Relaxed structures: WNb

The outermost plane of Nb on both faces of a (100) film of WNb was replaced by Ni, Ta or Re. The film has 12 atoms in its cell. They relaxed, at the in-plane lattice that an earlier step gave it.

A (100) film of WNb, about 10 Å thick, relaxed in LDA (GPAW):
12
Lattice="4.5166 0 0 0 4.4925 0 0 0 20.9666" pbc="T T F"
Nb 2.258 0 6.551
W 0 2.246 6.766
W 0 0 8.079
Nb 2.258 2.246 8.087
Nb 2.258 0 9.644
W 0 2.246 9.693
W 0 0 11.273
Nb 2.258 2.246 11.323
Nb 2.258 0 12.88
W 0 2.246 12.887
W 0 0 14.201
Nb 2.258 2.246 14.416

A (100) film of WNb, about 10 Å thick, with Ni for the outermost Nb, relaxed in LDA (GPAW):
12
Lattice="4.5166 0 0 0 4.4925 0 0 0 20.9241" pbc="T T F"
W 0 2.246 6.752
Ni 2.258 0 6.938
Nb 2.258 2.246 8.045
W 0 0 8.085
Nb 2.258 0 9.705
W 0 2.246 9.697
W 0 0 11.227
Nb 2.258 2.246 11.219
W 0 2.246 12.839
Nb 2.258 0 12.88
Ni 2.258 2.246 13.986
W 0 0 14.172

A (100) film of WNb, about 10 Å thick, with Ta for the outermost Nb, relaxed in LDA (GPAW):
12
Lattice="4.5166 0 0 0 4.4925 0 0 0 20.9241" pbc="T T F"
Ta 2.258 0 6.548
W 0 2.246 6.741
W 0 0 8.051
Nb 2.258 2.246 8.067
Nb 2.258 0 9.618
W 0 2.246 9.67
W 0 0 11.254
Nb 2.258 2.246 11.307
Nb 2.258 0 12.857
W 0 2.246 12.873
W 0 0 14.183
Ta 2.258 2.246 14.376

A (100) film of WNb, about 10 Å thick, with Re for the outermost Nb, relaxed in LDA (GPAW):
12
Lattice="4.5166 0 0 0 4.4925 0 0 0 20.9241" pbc="T T F"
W 0 2.246 6.715
Re 2.258 0 6.781
W 0 0 8.046
Nb 2.258 2.246 8.047
Nb 2.258 0 9.694
W 0 2.246 9.699
W 0 0 11.225
Nb 2.258 2.246 11.23
Nb 2.258 0 12.877
W 0 2.246 12.878
Re 2.258 2.246 14.143
W 0 0 14.209
